Crystal record: Y2Sc2Ga3N7 (Imm2)

Y2Sc2Ga3N7 was derived from Y2Sc2In3N7 (Imm2; itself made from ScN by substitution) by replacing In by Ga.

We optimised the atoms and lattice with plane-wave PBEsol, keeping the symmetry. We then ran the hybrid HSEsol on the result. For comparison we relaxed it with the machine-learned potential PET-OMat-S.

Computing times, on virtual CPUs of a shared Intel Xeon (Granite Rapids) server
Method | k-points | One run
PBEsol | 7×7×7 | 4.7 min on 1 CPU
r2SCAN | 7×7×7 | 2.5 min on 1 CPU
HSEsol | 4×4×4 | 3.1 min on 4 CPUs
PET-OMat-S | n/a | under 1 s on 1 CPU
One run is the wall time to compute the 14-atom cell from scratch, at fixed geometry with those k-points, plus any analysis of its bands, orbitals and charges, which differs between methods.

A machine-learned potential finds that this structure, once disturbed, distorts and gains at least 49 meV per atom.

data_Y2Sc2Ga3N7
_symmetry_space_group_name_H-M 'Imm2'
_symmetry_Int_Tables_number 44
_cell_length_a 3.157
_cell_length_b 4.631
_cell_length_c 21.892
_cell_angle_alpha 90
_cell_angle_beta 90
_cell_angle_gamma 90
loop_
_atom_site_label
_atom_site_fract_x
_atom_site_fract_y
_atom_site_fract_z
N1 0.5 0 0.3643
N2 0.5 0 0.2083
N3 0.5 0 0.0808
N4 0 0.5 0.4254
N5 0 0.5 0.282
N6 0 0.5 0.1371
N7 0 0.5 0.0012
Sc1 0 0 0.8591
Sc2 0 0 0.7079
Y1 0 0 0.0042
Y2 0 0 0.2848
Ga1 0 0 0.5738
Ga2 0 0 0.4282
Ga3 0 0 0.1427

Y has 6 N at 2.30 to 2.35 Å; Sc has 6 N at 2.14 to 2.32 Å; Ga has 6 N at 2.08 to 2.32 Å.

Band gap (eV): PBEsol gives 0.96, HSEsol gives 2.00
Formation energy (eV/atom): PBEsol gives −1.082, PET-OMat-S gives −1.000
Volume per atom (Å³): PBEsol gives 11.43, PET-OMat-S gives 11.83
Harmonic-mean hole mass (m_e): PBEsol gives 0.44

In PBEsol the gap is indirect; the valence edge is mainly N p; the conduction edge is mainly Sc d and Y d.

At 0 K, PBEsol finds it unstable, with imaginary vibration at the zone centre (down to 285i cm⁻¹).